Relaxed structures: HfTiSi4

One point defect at a time was put into HfTiSi4: Ti vacancy; Ti-on-Hf antisite. The perfect cell has 36 atoms. Its lattice was held, and the atoms relaxed.

A neutral Ti vacancy in HfTiSi4 (F222), 36-atom cell, relaxed in PBEsol (VASP):
{"group": "C222", "cell": {"a": 8.689, "b": 14.681, "c": 8.379}, "sites": [["Hf", "4k", 0.25, 0.25, 0.2548], ["Hf", "8l", 0.2493, 0.417, 0.7538], ["Si", "4i", 0, 0, 0.1504], ["Si", "4j", 0, 0.5, 0.344], ["Si", "4k", 0.25, 0.25, 0.5876], ["Si", "4k", 0.25, 0.25, 0.912], ["Si", "8l", 0.0006, 0.333, 0.1607], ["Si", "8l", 0.002, 0.1681, 0.659], ["Si", "8l", 0.2455, 0.0794, 0.4183], ["Si", "8l", 0.2499, 0.4162, 0.093], ["Ti", "2b", 0, 0.5, 0], ["Ti", "4g", 0, 0.1673, 0], ["Ti", "4h", 0, 0.3337, 0.5]]}

A neutral Ti-on-Hf antisite in HfTiSi4 (F222), 36-atom cell, relaxed in PBEsol (VASP):
{"group": "C222", "cell": {"a": 8.689, "b": 14.681, "c": 8.379}, "sites": [["Hf", "2a", 0, 0, 0], ["Hf", "4g", 0, 0.3339, 0], ["Hf", "4h", 0, 0.1665, 0.5], ["Si", "4i", 0, 0, 0.3385], ["Si", "4j", 0, 0.5, 0.1674], ["Si", "4k", 0.25, 0.25, 0.5929], ["Si", "4k", 0.25, 0.25, 0.9092], ["Si", "8l", 0, 0.3357, 0.6593], ["Si", "8l", 0.0009, 0.1671, 0.1614], ["Si", "8l", 0.2452, 0.4187, 0.4124], ["Si", "8l", 0.2498, 0.0831, 0.0934], ["Ti", "2c", 0, 0.5, 0.5], ["Ti", "4k", 0.25, 0.25, 0.2521], ["Ti", "8l", 0.2495, 0.0834, 0.7506]]}
